Relaxed structures: Mg2Nb2O7

In Mg2Nb2O7, every Mg atom was replaced by Cu, Ge or Cd. Each began in the structure of Mg2Nb2O7, and the atoms and the lattice relaxed within its symmetry.

Mg2Nb2O7 (C2/m), relaxed in HSE06 (VASP):
{"group": "C2/m", "cell": {"a": 6.557, "b": 8.754, "c": 5.269, "beta": 102.09}, "sites": [["Mg", "4g", 0, 0.3158, 0], ["Nb", "4i", 0.247, 0.5, 0.6118], ["O", "2c", 0, 0, 0.5], ["O", "4i", 0.0608, 0.5, 0.274], ["O", "8j", 0.2201, 0.174, 0.1971]]}

Cu2Nb2O7 (C2/m), spin-polarized, unstable to distortion according to a learned potential, relaxed in PBEsol (GPAW):
{"group": "C2/m", "cell": {"a": 6.804, "b": 8.392, "c": 5.368, "beta": 107.11}, "sites": [["Cu", "4g", 0, 0.326, 0], ["Nb", "4i", 0.2401, 0, 0.3967], ["O", "2c", 0, 0, 0.5], ["O", "4i", 0.0424, 0.5, 0.2689], ["O", "8j", 0.1908, 0.1825, 0.2121]]}

Cu2Nb2O7 (C2/m), spin-polarized, unstable to distortion according to a learned potential, relaxed in r2SCAN (VASP):
{"group": "C2/m", "cell": {"a": 6.861, "b": 8.399, "c": 5.386, "beta": 107.39}, "sites": [["Cu", "4g", 0, 0.3259, 0], ["Nb", "4i", 0.2395, 0, 0.3978], ["O", "2c", 0, 0, 0.5], ["O", "4i", 0.0433, 0.5, 0.2677], ["O", "8j", 0.192, 0.1833, 0.2111]]}

Ge2Nb2O7 (C2/m), unstable to distortion according to a learned potential, relaxed in PBEsol (GPAW) (doubtful: two programs disagree under PBEsol):
{"group": "C2/m", "cell": {"a": 6.301, "b": 9.311, "c": 5.925, "beta": 103.85}, "sites": [["Ge", "4g", 0, 0.3105, 0], ["Nb", "4i", 0.2482, 0.5, 0.6275], ["O", "2c", 0, 0, 0.5], ["O", "4i", 0.0636, 0.5, 0.3188], ["O", "8j", 0.2024, 0.166, 0.1908]]}

Ge2Nb2O7 (C2/m), unstable to distortion according to a learned potential, relaxed in r2SCAN (VASP) (doubtful: two programs disagree under PBEsol):
{"group": "C2/m", "cell": {"a": 6.297, "b": 9.286, "c": 6.187, "beta": 106.04}, "sites": [["Ge", "4g", 0, 0.3072, 0], ["Nb", "4i", 0.2471, 0, 0.3719], ["O", "2c", 0, 0, 0.5], ["O", "4i", 0.0586, 0.5, 0.3291], ["O", "8j", 0.1869, 0.1679, 0.1938]]}

Cd2Nb2O7 (C2/m), relaxed in PBEsol (GPAW):
{"group": "C2/m", "cell": {"a": 6.768, "b": 9.268, "c": 5.411, "beta": 101.09}, "sites": [["Cd", "4g", 0, 0.3097, 0], ["Nb", "4i", 0.2481, 0.5, 0.6022], ["O", "2c", 0, 0, 0.5], ["O", "4i", 0.0664, 0.5, 0.2887], ["O", "8j", 0.2322, 0.1653, 0.2115]]}

Cd2Nb2O7 (C2/m), held on the lattice of Mg2Nb2O7, relaxed in HSE06 (VASP):
{"group": "C2/m", "cell": {"a": 6.556, "b": 8.754, "c": 5.269, "beta": 102.08}, "sites": [["Cd", "4g", 0, 0.3012, 0], ["Nb", "4i", 0.2431, 0.5, 0.5937], ["O", "2c", 0, 0, 0.5], ["O", "4i", 0.0614, 0.5, 0.277], ["O", "8j", 0.2467, 0.1803, 0.2357]]}

Cd2Nb2O7 (C2/m), held on the lattice of Mg2Nb2O7, relaxed in PBEsol (GPAW):
{"group": "C2/m", "cell": {"a": 6.557, "b": 8.73, "c": 5.254, "beta": 101.73}, "sites": [["Cd", "4g", 0, 0.2995, 0], ["Nb", "4i", 0.2425, 0.5, 0.5926], ["O", "2c", 0, 0, 0.5], ["O", "4i", 0.0625, 0.5, 0.275], ["O", "8j", 0.2482, 0.1814, 0.236]]}

Cd2Nb2O7 (C2/m), held on the lattice of Mg2Nb2O7, relaxed in r2SCAN (VASP):
{"group": "C2/m", "cell": {"a": 6.595, "b": 8.702, "c": 5.27, "beta": 102.11}, "sites": [["Cd", "4g", 0, 0.2975, 0], ["Nb", "4i", 0.2422, 0.5, 0.5908], ["O", "2c", 0, 0, 0.5], ["O", "4i", 0.0611, 0.5, 0.2734], ["O", "8j", 0.2482, 0.3159, 0.7593]]}
